Crystal record: Ca4As7P (Cm)

This crystal was derived from CaAs2 (P21/m) by replacing 12.5% of the As by P in an ordered pattern.

How was it computed?
The geometry is from r2SCAN (our DFT code, 500 eV cutoff) under symmetry constraints. Values from PBEsol (our DFT code) and the machine-learned potential MACE-MPA-0 follow a separate relaxation.

Computing times, on virtual CPUs of a shared AMD EPYC server
Method | k-points | One run
r2SCAN (our DFT code) | 6×6×4 | 3.4 min on 1 CPU
PBEsol (our DFT code) | 6×6×4 | 2 min on 1 CPU
r2SCAN+rVV10 (VASP) | 6×6×4 | not given
HSE06 (VASP) | 6×6×4 | not given
MACE-MPA-0 | n/a | under 1 s on 1 CPU
One run is the wall time to compute the 12-atom cell from scratch, at fixed geometry with those k-points, plus any analysis of its bands, orbitals and charges, which differs between methods. HSE06 (VASP) takes its exact exchange from every second k-point along each axis.

The formation energy's elemental references include orthorhombic P.

Where are the atoms?
The crystal is monoclinic (Cm). Its primitive cell in extended XYZ format, in Å:
12
Lattice="-4.3985 3.7273 -0.0293 -4.3985 -3.7273 -0.0293 3.0859 0 8.3431" pbc="T T T"
Ca -4.157 -0.932 1.829
Ca -4.192 2.795 1.813
Ca -1.534 -2.793 6.474
Ca -1.534 0.929 6.474
P -3.699 -0.932 7.539
As 0.7 -0.932 7.485
As -6.417 0.884 0.747
As -2.018 0.979 0.776
As -2.047 -0.932 3.994
As -2.042 2.795 3.979
As -3.664 -2.8 4.298
As -3.664 0.936 4.298

What does the calculation predict?
Property | Method and value
Formation energy (eV/atom) | r2SCAN gives −0.861, PBEsol gives −0.756, MACE-MPA-0 gives −0.725
Volume per atom (Å³) | r2SCAN gives 22.74, PBEsol gives 21.65, MACE-MPA-0 gives 22.65
Bulk modulus (GPa) | r2SCAN gives 51, PBEsol gives 51, MACE-MPA-0 gives 48
Shear modulus (GPa) | r2SCAN gives 33, PBEsol gives 27, MACE-MPA-0 gives 26

It has no band gap in r2SCAN. It has none in HSE06 either.

What is known of its stability?
At 0 K, PBEsol finds no imaginary vibration at the zone centre. Its r2SCAN energy of mixing from CaAs2 and CaP2 in the P21/m structure is +6 meV/atom.